Ga2Al2N3Sb (P3m1)

This crystal was derived from Ga2Al2N3P (P3m1; itself made from GaN by substitution) by replacing P by Sb.

Method
We optimised the atoms and lattice with plane-wave PBE in VASP, keeping the symmetry. For comparison we relaxed it with the machine-learned potential PET-OMat-S.

Computing times, on virtual CPUs of a shared server
Method | k-points | One run
PBE (VASP) | 14×14×4 | 4.6 min on 1 CPU
LAK (VASP) | 14×14×4 | 13 min on 2 CPUs
PET-OMat-S | n/a | under 1 s on 1 CPU
One run is the wall time to compute the 8-atom cell from scratch, at fixed geometry with those k-points, plus any analysis of its bands, orbitals and charges, which differs between methods.

An atom moved by 1.1 Å as the cell relaxed, so its bonds may not be those that it was built with. The cell's proportions changed by 34% as it relaxed. A machine-learned potential finds that this structure, once disturbed, distorts and gains at least 8 meV per atom. The density of states is a broadened average over interpolated bands, and can be 20% or more from the value at the Fermi level itself.

Structure
Trigonal, P3m1 (No. 156), with a = 3.154 Å, c = 14.067 Å
N 1b (1/3, 2/3, 0.4363), 1a (0, 0, 0.2597), 1a (0, 0, 0.6256)
Al 1b (1/3, 2/3, 0.2998), 1b (1/3, 2/3, 0.6669)
Sb 1b (1/3, 2/3, 0.8648)
Ga 1a (0, 0, 0.4835), 1a (0, 0, 0.1134)

Stability
At 0 K, PET-OMat-S finds it unstable, with imaginary vibration in a supercell of 32 atoms (down to 39i cm⁻¹).

Properties
Method | Formation energy (eV/atom) | Volume per atom (Å³) | Bulk modulus (GPa) | Density of states at E_F (states/eV per atom)
PBE | −0.641 | 15.15 | n/a | 0.15
PET-OMat-S | −0.679 | 14.88 | 98 | n/a

It has no band gap in PBE.